Relaxed structures: CdAl2S4

In CdAl2S4, every Cd atom was replaced by Ca or Hg. Each began in the structure of CdAl2S4, and the atoms and the lattice relaxed within its symmetry.

CdAl2S4 (I-4), relaxed in PBEsol (VASP):
{"group": "I-4", "cell": {"a": 5.522, "c": 10.145}, "sites": [["Al", "2b", 0, 0, 0.5], ["Al", "2c", 0, 0.5, 0.25], ["Cd", "2a", 0, 0, 0], ["S", "8g", 0.2277, 0.7687, 0.3636]]}

CaAl2S4 (I-4), relaxed in r2SCAN (GPAW):
{"group": "I-4", "cell": {"a": 6.295, "c": 8.181}, "sites": [["Al", "2b", 0, 0, 0.5], ["Al", "2c", 0, 0.5, 0.25], ["Ca", "2a", 0, 0, 0], ["S", "8g", 0.1953, 0.7691, 0.3528]]}

HgAl2S4 (I-4), relaxed in PBEsol (VASP):
{"group": "I-4", "cell": {"a": 5.508, "c": 10.213}, "sites": [["Al", "2b", 0, 0, 0.5], ["Al", "2c", 0, 0.5, 0.25], ["Hg", "2a", 0, 0, 0], ["S", "8g", 0.2275, 0.7716, 0.3624]]}

HgAl2S4 (I-4), relaxed in PBE (GPAW):
{"group": "I-4", "cell": {"a": 5.641, "c": 10.325}, "sites": [["Al", "2b", 0, 0, 0.5], ["Al", "2c", 0, 0.5, 0.25], ["Hg", "2a", 0, 0, 0], ["S", "8g", 0.2191, 0.7668, 0.3647]]}
